PbGe2S6 (Fdd2)

PbGe2S6 was modelled from GeS2 (Fdd2) by replacing 33.3% of the Ge by Si in an ordered pattern, then replacing Si by Pb.

PBEsol: plane-wave DFT (our DFT code), gave the structure
G0W0@PBEsol: many-body GW (VASP), at the PBEsol geometry

Computing times, on virtual CPUs of a shared Intel Xeon server
Method | k-points | One run
PBEsol (our DFT code) | 4×4×4 | 2.4 min on 2 CPUs
r2SCAN (our DFT code) | 4×4×4 | 3 min on 2 CPUs
TASK (VASP) | 4×4×4 | not given
HSE06 (VASP) | 2×2×2 | not given
RS-DDH (our DFT code) | 2×2×2 | 3 min on 2 CPUs
G0W0@PBEsol (VASP) | 2×2×2 | not given
evGW@r2SCAN (VASP) | 2×2×2 | not given
One run is the wall time to compute the 18-atom cell from scratch, at fixed geometry with those k-points, plus any analysis of its bands, orbitals and charges, which differs between methods. One run of RS-DDH (our DFT code) leaves out the run for its permittivity.

The cell's proportions changed by 27% as it relaxed. The G0W0@PBEsol gap is rough, as its basis and k-mesh aren't fully converged. Spin-orbit coupling is left out of the properties listed below, though the crystal holds Pb. The formation energy's elemental references include the S8 molecule. A review of the runs doubts the band gap from r2SCAN (our DFT code), as this method may have relaxed the cell to another structure than the given one. A review of the runs doubts the band gap from PBEsol (our DFT code), as the cell's symmetry or starting geometry may have kept it from a lower structure. A review of the runs doubts the band gap from TASK (VASP), HSE06 (VASP), RS-DDH (our DFT code), G0W0@PBEsol (VASP) and evGW@r2SCAN (VASP), as the result may owe much to the strain of another method's geometry.

The crystal is orthorhombic (Fdd2). Its primitive cell in POSCAR format:
PbGe2S6
1.0
5.628 0 3.5057
5.628 0 -3.5057
0 12.3528 3.5057
S Pb Ge
12 2 4
Direct
0.2081 0.9247 0.1449
0.2201 0.6471 0.8551
0.3253 0.0419 0.6449
0.6029 0.0299 0.3551
0.6576 0.4595 0.2184
0.7589 0.1241 0.7816
0.7905 0.5924 0.7184
0.1259 0.4911 0.2816
0.909 0.177 0.4328
0.2558 0.6582 0.5672
0.073 0.341 0.9328
0.5918 0.9942 0.0672
0.9498 0.0502 0
0.1998 0.3002 0.5
0.0045 0.2721 0.7708
0.4987 0.2247 0.2292
0.9779 0.2455 0.2708
0.0253 0.7513 0.7292

Band gap (eV): PBEsol gives 0.81, G0W0@PBEsol gives 1.26
Formation energy (eV/atom): PBEsol gives −0.235
Volume per atom (Å³): PBEsol gives 27.08

In PBEsol the gap is direct; the valence edge is mainly S p; the conduction edge is mainly S p. In GPAW, PBEsol gives a band gap of 0.90 eV. evGW@r2SCAN tends to overestimate gaps. The self-consistent evGW@r2SCAN in the program VASP gives a band gap of 1.51 eV. The machine-learned potential SevenNet-0 has no result, as it relaxes the crystal to another structure.

At 0 K, PBEsol finds it unstable, with imaginary vibration at the zone centre (down to 41i cm⁻¹), though r2SCAN in our DFT code finds no imaginary vibration at the zone centre.